Crystal record: C9H4ClN3S2 (P21/c)

C9H4ClN3S2 was built from C9H4BrN3S2 (P21/c) by replacing Br by Cl.

Method
The geometry is from HSE06+D3 (VASP, 520 eV cutoff) under symmetry constraints. Values from r2SCAN+D3(BJ) (our DFT code) follow a separate relaxation.

Computing times, on virtual CPUs of a shared AMD EPYC server
Method | k-points | One run
HSE06+D3 (VASP) | 4×1×2 | not given
r2SCAN+D3(BJ) (our DFT code) | 5×1×2 | 2.4 min on 2 CPUs
mTASK (VASP) | 5×1×2 | not given
r2SCAN+rVV10 (VASP) | 5×1×2 | not given
PBEsol0 (our DFT code) | 3×1×1 | 2.1 min on 2 CPUs
One run is the wall time to compute the 76-atom cell from scratch, at fixed geometry with those k-points, plus any analysis of its bands, orbitals and charges, which differs between methods. Semilocal runs correct the energies, forces and stresses of HSE06+D3 (VASP) for a coarse k-mesh, and a single run's time leaves them out.

The formation energy's elemental references include diamond-cubic C and the S8 molecule. HSE06+D3 (VASP): In tests on layered crystals, this functional mostly had a layer's own lattice within 1%, but put the layers 2 to 3% too far apart. The HSE06+D3 k-mesh is coarse, which can put its gap about 0.05 eV off.

Structure
The crystal is monoclinic, P21/c (No. 14), with a = 4.619 Å, b = 20.558 Å, c = 10.608 Å, β = 92.4°. Its sites are H 4e (0.211, 0.5379, 0.0505), 4e (0.609, 0.2226, 0.0549), 4e (0.133, 0.6891, 0.2292), 4e (0.215, 0.2817, 0.3570); C 4e (0.506, 0.0234, 0.2873), 4e (0.287, 0.5045, 0.1238), 4e (0.231, 0.4000, 0.2051), 4e (0.442, 0.4148, 0.3036), 4e (0.577, 0.4774, 0.3057), 4e (0.085, 0.3382, 0.1920), 4e (0.763, 0.2511, 0.1108), 4e (0.099, 0.7348, 0.2769), 4e (0.087, 0.2844, 0.2696); N 4e (0.164, 0.4451, 0.1205), 4e (0.539, 0.3772, 0.3993), 4e (0.227, 0.9847, 0.0988); S 4e (0.225, 0.9181, 0.0217), 4e (0.856, 0.3264, 0.0620); Cl 4e (0.357, 0.0992, 0.2863).

Properties
Method | Band gap (eV) | Formation energy (eV/atom) | Volume per atom (Å³) | Harmonic-mean electron mass (m_e)
HSE06+D3 | 2.30 | n/a | 13.24 | n/a
r2SCAN+D3(BJ) | 1.51 | 0.053 | 12.64 | 5.255

In HSE06+D3 the gap is indirect; the valence edge is mainly C p; the conduction edge is mainly N p, C p and S p. The hybrid PBEsol0 in our DFT code disagrees on the band gap, giving 2.99 eV.

Stability
At 0 K, rVV10 in our DFT code finds no imaginary vibration at the zone centre. In r2SCAN+D3(BJ) it is unstable against its elements.